Relaxed structures: V5S8

In V5S8, one V atom in 10 (site 1 of 3) was replaced by Mg, Cu or Au. All runs used one cell of 26 atoms, in which the atoms and the lattice relaxed.

V5S8 (C2/m), spin-polarized, relaxed in HSEsol (doubtful):
{"group": "C2/m", "cell": {"a": 11.249, "b": 6.544, "c": 7.872, "beta": 133.33}, "sites": [["S", "4i", 0.0164, 0, 0.3236], ["S", "4i", 0.0568, 0.5, 0.3334], ["S", "8j", 0.2161, 0.2466, 0.1807], ["V", "2a", 0, 0, 0], ["V", "4h", 0, 0.2988, 0.5], ["V", "4i", 0.2281, 0.5, 0.9766]]}

Mg substituting for V (site 1 of 3) in V5S8 (C2/m), 1 in 10, spin-polarized, relaxed in PBEsol:
{"group": "P2/m", "cell": {"a": 7.881, "b": 6.495, "c": 8.166, "beta": 92.6}, "sites": [["Mg", "1a", 0, 0, 0], ["S", "2m", 0.2239, 0, 0.4456], ["S", "2m", 0.3142, 0, 0.0153], ["S", "2n", 0.1959, 0.5, 0.4805], ["S", "2n", 0.2739, 0.5, 0.0489], ["S", "4o", 0.0477, 0.2552, 0.7791], ["S", "4o", 0.4715, 0.2505, 0.7098], ["V", "1h", 0.5, 0.5, 0.5], ["V", "2j", 0.5, 0.2924, 0], ["V", "2k", 0, 0.2067, 0.5], ["V", "2m", 0.246, 0, 0.7259], ["V", "2n", 0.2744, 0.5, 0.7703]]}

Mg substituting for V (site 1 of 3) in V5S8 (C2/m), 1 in 10, spin-polarized, relaxed in r2SCAN (doubtful):
{"group": "P2/m", "cell": {"a": 8.109, "b": 6.884, "c": 8.325, "beta": 90.33}, "sites": [["Mg", "1a", 0, 0, 0], ["S", "2m", 0.2112, 0, 0.5595], ["S", "2m", 0.3125, 0, 0.9957], ["S", "2n", 0.1967, 0.5, 0.5144], ["S", "2n", 0.2862, 0.5, 0.9491], ["S", "4o", 0.0511, 0.2492, 0.2202], ["S", "4o", 0.4584, 0.2553, 0.2892], ["V", "1h", 0.5, 0.5, 0.5], ["V", "2j", 0.5, 0.2783, 0], ["V", "2k", 0, 0.2208, 0.5], ["V", "2m", 0.2444, 0, 0.286], ["V", "2n", 0.2603, 0.5, 0.2236]]}

Cu substituting for V (site 1 of 3) in V5S8 (C2/m), 1 in 10, spin-polarized, relaxed in PBEsol:
{"group": "P2/m", "cell": {"a": 7.767, "b": 6.494, "c": 8.002, "beta": 90.66}, "sites": [["Cu", "1a", 0, 0, 0], ["S", "2m", 0.2272, 0, 0.4483], ["S", "2m", 0.3083, 0, 0.0265], ["S", "2n", 0.1958, 0.5, 0.4769], ["S", "2n", 0.2727, 0.5, 0.0578], ["S", "4o", 0.0363, 0.254, 0.7878], ["S", "4o", 0.4675, 0.2508, 0.7095], ["V", "1h", 0.5, 0.5, 0.5], ["V", "2j", 0.5, 0.2894, 0], ["V", "2k", 0, 0.2088, 0.5], ["V", "2m", 0.2418, 0, 0.7364], ["V", "2n", 0.2629, 0.5, 0.7741]]}

Cu substituting for V (site 1 of 3) in V5S8 (C2/m), 1 in 10, spin-polarized, relaxed in r2SCAN (doubtful):
{"group": "P2/m", "cell": {"a": 8.051, "b": 6.817, "c": 8.206, "beta": 91.52}, "sites": [["Cu", "1a", 0, 0, 0], ["S", "2m", 0.2139, 0, 0.5542], ["S", "2m", 0.3069, 0, 0.988], ["S", "2n", 0.1969, 0.5, 0.5144], ["S", "2n", 0.2853, 0.5, 0.9432], ["S", "4o", 0.0417, 0.2492, 0.2139], ["S", "4o", 0.4561, 0.2516, 0.2891], ["V", "1h", 0.5, 0.5, 0.5], ["V", "2j", 0.5, 0.2773, 0], ["V", "2k", 0, 0.2189, 0.5], ["V", "2m", 0.2312, 0, 0.2716], ["V", "2n", 0.2589, 0.5, 0.2212]]}

Cu substituting for V (site 1 of 3) in V5S8 (C2/m), 1 in 10, spin-polarized, relaxed in HSEsol (doubtful):
{"group": "P2/m", "cell": {"a": 7.923, "b": 6.605, "c": 8.142, "beta": 91.2}, "sites": [["Cu", "1a", 0, 0, 0], ["S", "2m", 0.2175, 0, 0.5551], ["S", "2m", 0.3121, 0, 0.9845], ["S", "2n", 0.1959, 0.5, 0.5175], ["S", "2n", 0.2839, 0.5, 0.939], ["S", "4o", 0.0342, 0.2529, 0.2193], ["S", "4o", 0.4596, 0.2514, 0.2844], ["V", "1h", 0.5, 0.5, 0.5], ["V", "2j", 0.5, 0.2929, 0], ["V", "2k", 0, 0.2037, 0.5], ["V", "2m", 0.2384, 0, 0.2629], ["V", "2n", 0.2478, 0.5, 0.2279]]}

Au substituting for V (site 1 of 3) in V5S8 (C2/m), 1 in 10, spin-polarized, relaxed in PBEsol:
{"group": "P2/m", "cell": {"a": 7.81, "b": 6.554, "c": 8.135, "beta": 91.04}, "sites": [["Au", "1a", 0, 0, 0], ["S", "2m", 0.2264, 0, 0.4448], ["S", "2m", 0.3207, 0, 0.013], ["S", "2n", 0.196, 0.5, 0.4829], ["S", "2n", 0.2717, 0.5, 0.0549], ["S", "4o", 0.0432, 0.2609, 0.7778], ["S", "4o", 0.4705, 0.2515, 0.7099], ["V", "1h", 0.5, 0.5, 0.5], ["V", "2j", 0.5, 0.2973, 0], ["V", "2k", 0, 0.2053, 0.5], ["V", "2m", 0.2421, 0, 0.7245], ["V", "2n", 0.2723, 0.5, 0.7759]]}

Au substituting for V (site 1 of 3) in V5S8 (C2/m), 1 in 10, spin-polarized, relaxed in r2SCAN (doubtful):
{"group": "P2/m", "cell": {"a": 8.03, "b": 6.914, "c": 8.355, "beta": 90.67}, "sites": [["Au", "1a", 0, 0, 0], ["S", "2m", 0.213, 0, 0.5583], ["S", "2m", 0.3163, 0, 0.9965], ["S", "2n", 0.1965, 0.5, 0.5145], ["S", "2n", 0.2837, 0.5, 0.9491], ["S", "4o", 0.0503, 0.2522, 0.2237], ["S", "4o", 0.4598, 0.2569, 0.2887], ["V", "1h", 0.5, 0.5, 0.5], ["V", "2j", 0.5, 0.2814, 0], ["V", "2k", 0, 0.2194, 0.5], ["V", "2m", 0.2449, 0, 0.2848], ["V", "2n", 0.2595, 0.5, 0.2226]]}

Au substituting for V (site 1 of 3) in V5S8 (C2/m), 1 in 10, spin-polarized, relaxed in HSEsol (doubtful):
{"group": "P2/m", "cell": {"a": 7.844, "b": 6.647, "c": 8.342, "beta": 90.16}, "sites": [["Au", "1a", 0, 0, 0], ["S", "2m", 0.22, 0, 0.4514], ["S", "2m", 0.3176, 0, 0.0129], ["S", "2n", 0.1956, 0.5, 0.4835], ["S", "2n", 0.2741, 0.5, 0.0494], ["S", "4o", 0.0399, 0.2576, 0.77], ["S", "4o", 0.4686, 0.2552, 0.7182], ["V", "1h", 0.5, 0.5, 0.5], ["V", "2j", 0.5, 0.3035, 0], ["V", "2k", 0, 0.2033, 0.5], ["V", "2m", 0.2479, 0, 0.7369], ["V", "2n", 0.2585, 0.5, 0.7687]]}
